Relaxed structures: Be2Hf

In Be2Hf, one Be atom in 24 was replaced by Li, Ga or As. All runs used one cell of 36 atoms, in which the atoms and the lattice relaxed.

Be2Hf (P6/mmm), relaxed in MS-B86bl (VASP):
{"group": "P6/mmm", "cell": {"a": 3.803, "c": 3.145}, "sites": [["Be", "2d", "1/3", "2/3", 0.5], ["Hf", "1a", 0, 0, 0]]}

Li substituting for Be in Be2Hf (P6/mmm), 1 in 24, relaxed in r2SCAN (VASP):
{"group": "P-6m2", "cell": {"a": 7.602, "c": 9.495}, "sites": [["Be", "1e", "2/3", "1/3", 0], ["Be", "2g", 0, 0, 0.3338], ["Be", "2i", "2/3", "1/3", 0.3411], ["Be", "3j", 0.0006, 0.5003, 0], ["Be", "3j", 0.1718, 0.3437, 0], ["Be", "6n", 0.0011, 0.5005, 0.3373], ["Be", "6n", 0.1657, 0.3314, 0.3295], ["Hf", "1d", "1/3", "2/3", 0.5], ["Hf", "2h", "1/3", "2/3", 0.1672], ["Hf", "3k", 0.3324, 0.1662, 0.5], ["Hf", "6n", 0.3452, 0.1726, 0.1693], ["Li", "1a", 0, 0, 0]]}

Li substituting for Be in Be2Hf (P6/mmm), 1 in 24, relaxed in PBEsol (VASP):
{"group": "P-6m2", "cell": {"a": 7.574, "c": 9.411}, "sites": [["Be", "1e", "2/3", "1/3", 0], ["Be", "2g", 0, 0, 0.3359], ["Be", "2i", "2/3", "1/3", 0.3398], ["Be", "3j", 0.0006, 0.5003, 0], ["Be", "3j", 0.1718, 0.3436, 0], ["Be", "6n", 0.001, 0.5005, 0.3371], ["Be", "6n", 0.1657, 0.3314, 0.3292], ["Hf", "1d", "1/3", "2/3", 0.5], ["Hf", "2h", "1/3", "2/3", 0.1673], ["Hf", "3k", 0.3331, 0.1666, 0.5], ["Hf", "6n", 0.3445, 0.1722, 0.169], ["Li", "1a", 0, 0, 0]]}

Li substituting for Be in Be2Hf (P6/mmm), 1 in 24, relaxed in MS-B86bl (VASP):
{"group": "P-6m2", "cell": {"a": 7.646, "c": 9.442}, "sites": [["Be", "1e", "2/3", "1/3", 0], ["Be", "2g", 0, 0, 0.3361], ["Be", "2i", "2/3", "1/3", 0.3389], ["Be", "3j", 0.0009, 0.5004, 0], ["Be", "3j", 0.1719, 0.3437, 0], ["Be", "6n", 0.001, 0.5005, 0.3364], ["Be", "6n", 0.1657, 0.3315, 0.3298], ["Hf", "1d", "1/3", "2/3", 0.5], ["Hf", "2h", "1/3", "2/3", 0.1671], ["Hf", "3k", 0.3334, 0.1667, 0.5], ["Hf", "6n", 0.3443, 0.1722, 0.1689], ["Li", "1a", 0, 0, 0]]}

Ga substituting for Be in Be2Hf (P6/mmm), 1 in 24, relaxed in r2SCAN (VASP):
{"group": "P-6m2", "cell": {"a": 7.597, "c": 9.502}, "sites": [["Be", "1e", "2/3", "1/3", 0], ["Be", "2g", 0, 0, 0.3294], ["Be", "2i", "2/3", "1/3", 0.3417], ["Be", "3j", 0.0005, 0.5002, 0], ["Be", "3j", 0.171, 0.342, 0], ["Be", "6n", 0.0007, 0.5003, 0.3374], ["Be", "6n", 0.1666, 0.3332, 0.3327], ["Ga", "1a", 0, 0, 0], ["Hf", "1d", "1/3", "2/3", 0.5], ["Hf", "2h", "1/3", "2/3", 0.168], ["Hf", "3k", 0.3294, 0.1647, 0.5], ["Hf", "6n", 0.3439, 0.1719, 0.1697]]}

Ga substituting for Be in Be2Hf (P6/mmm), 1 in 24, relaxed in PBEsol (VASP):
{"group": "P-6m2", "cell": {"a": 7.572, "c": 9.419}, "sites": [["Be", "1e", "2/3", "1/3", 0], ["Be", "2g", 0, 0, 0.329], ["Be", "2i", "2/3", "1/3", 0.3416], ["Be", "3j", 0.0006, 0.5003, 0], ["Be", "3j", 0.171, 0.3421, 0], ["Be", "6n", 0.0008, 0.5004, 0.3374], ["Be", "6n", 0.1666, 0.3332, 0.3326], ["Ga", "1a", 0, 0, 0], ["Hf", "1d", "1/3", "2/3", 0.5], ["Hf", "2h", "1/3", "2/3", 0.168], ["Hf", "3k", 0.3296, 0.1648, 0.5], ["Hf", "6n", 0.3439, 0.1719, 0.1698]]}

Ga substituting for Be in Be2Hf (P6/mmm), 1 in 24, relaxed in MS-B86bl (VASP):
{"group": "P-6m2", "cell": {"a": 7.64, "c": 9.452}, "sites": [["Be", "1e", "2/3", "1/3", 0], ["Be", "2g", 0, 0, 0.3297], ["Be", "2i", "2/3", "1/3", 0.3398], ["Be", "3j", 0.0005, 0.5002, 0], ["Be", "3j", 0.1714, 0.3427, 0], ["Be", "6n", 0.0008, 0.5004, 0.3367], ["Be", "6n", 0.1667, 0.3333, 0.3328], ["Ga", "1a", 0, 0, 0], ["Hf", "1d", "1/3", "2/3", 0.5], ["Hf", "2h", "1/3", "2/3", 0.1681], ["Hf", "3k", 0.3301, 0.1651, 0.5], ["Hf", "6n", 0.3432, 0.1716, 0.1697]]}

As substituting for Be in Be2Hf (P6/mmm), 1 in 24, relaxed in r2SCAN (VASP):
{"group": "P-6m2", "cell": {"a": 7.549, "c": 9.568}, "sites": [["As", "1a", 0, 0, 0], ["Be", "1e", "2/3", "1/3", 0], ["Be", "2g", 0, 0, 0.3501], ["Be", "2i", "2/3", "1/3", 0.3366], ["Be", "3j", 0.1723, 0.3447, 0], ["Be", "3j", 0.5011, 0.0023, 0], ["Be", "6n", 0.0002, 0.5001, 0.3372], ["Be", "6n", 0.1667, 0.3333, 0.3343], ["Hf", "1d", "1/3", "2/3", 0.5], ["Hf", "2h", "1/3", "2/3", 0.1689], ["Hf", "3k", 0.3366, 0.1683, 0.5], ["Hf", "6n", 0.3387, 0.1693, 0.1714]]}

As substituting for Be in Be2Hf (P6/mmm), 1 in 24, relaxed in PBEsol (VASP):
{"group": "P-6m2", "cell": {"a": 7.525, "c": 9.484}, "sites": [["As", "1a", 0, 0, 0], ["Be", "1e", "2/3", "1/3", 0], ["Be", "2g", 0, 0, 0.3498], ["Be", "2i", "2/3", "1/3", 0.3362], ["Be", "3j", 0.1723, 0.3445, 0], ["Be", "3j", 0.5011, 0.0022, 0], ["Be", "6n", 0.0001, 0.5001, 0.3367], ["Be", "6n", 0.1666, 0.3332, 0.3337], ["Hf", "1d", "1/3", "2/3", 0.5], ["Hf", "2h", "1/3", "2/3", 0.1688], ["Hf", "3k", 0.3365, 0.1683, 0.5], ["Hf", "6n", 0.3383, 0.1691, 0.1713]]}

As substituting for Be in Be2Hf (P6/mmm), 1 in 24, relaxed in MS-B86bl (VASP):
{"group": "P-6m2", "cell": {"a": 7.592, "c": 9.513}, "sites": [["As", "1a", 0, 0, 0], ["Be", "1e", "2/3", "1/3", 0], ["Be", "2g", 0, 0, 0.349], ["Be", "2i", "2/3", "1/3", 0.3351], ["Be", "3j", 0.1726, 0.3452, 0], ["Be", "3j", 0.5011, 0.0023, 0], ["Be", "6n", 0.1666, 0.3333, 0.3334], ["Be", "6n", 0.5, 0, 0.3363], ["Hf", "1d", "1/3", "2/3", 0.5], ["Hf", "2h", "1/3", "2/3", 0.169], ["Hf", "3k", 0.3361, 0.1681, 0.5], ["Hf", "6n", 0.3377, 0.1688, 0.1711]]}
